Relaxed structures: Co5Ni

Films of Co5Ni with (001) faces were cut to different thicknesses. Each has the bulk's composition, and bare surfaces. Indices refer to the conventional cell of the ordered crystal (P2/m). On the cubic axes of the simpler crystal in which Co and Ni aren't told apart, (001) is of the type {111}. The in-plane lattice was held at the bulk's, and all atoms relaxed.

The (001) surface of Co5Ni (P2/m), 6.0 Å film, spin-polarized, relaxed in PBEsol (VASP):
6
Lattice="4.2521 0 0 0 2.4418 0 0 0 17.0202" pbc="T T F"
Co 2.803 0 6.542
Co 0.682 1.221 6.54
Ni 4.214 0 8.51
Co 2.088 1.221 8.51
Co 1.372 0 10.478
Co 3.494 1.221 10.48

The (001) surface of Co5Ni (P2/m), 12.0 Å film, spin-polarized, relaxed in PBEsol (VASP):
12
Lattice="4.2521 0 0 0 2.4418 0 0 0 23.0174" pbc="T T F"
Co 2.783 0 6.547
Co 0.671 1.221 6.546
Ni 4.198 0 8.509
Co 2.07 1.221 8.485
Co 1.363 0 10.517
Co 3.485 1.221 10.534
Co 2.774 0 12.5
Co 0.652 1.221 12.483
Ni 4.191 0 14.509
Co 2.067 1.221 14.533
Co 1.353 0 16.471
Co 3.466 1.221 16.471

The (001) surface of Co5Ni (P2/m), 18.0 Å film, spin-polarized, relaxed in PBEsol (VASP):
18
Lattice="4.2521 0 0 0 2.4418 0 0 0 29.0146" pbc="T T F"
Co 2.791 0 6.544
Co 0.677 1.221 6.545
Ni 4.204 0 8.506
Co 2.075 1.221 8.486
Co 1.362 0 10.518
Co 3.486 1.221 10.528
Co 2.772 0 12.501
Co 0.651 1.221 12.491
Ni 4.175 0 14.507
Co 2.049 1.221 14.507
Co 1.326 0 16.514
Co 3.447 1.221 16.523
Co 2.737 0 18.497
Co 0.613 1.221 18.487
Ni 4.147 0 20.509
Co 2.024 1.221 20.529
Co 1.308 0 22.471
Co 3.421 1.221 22.469
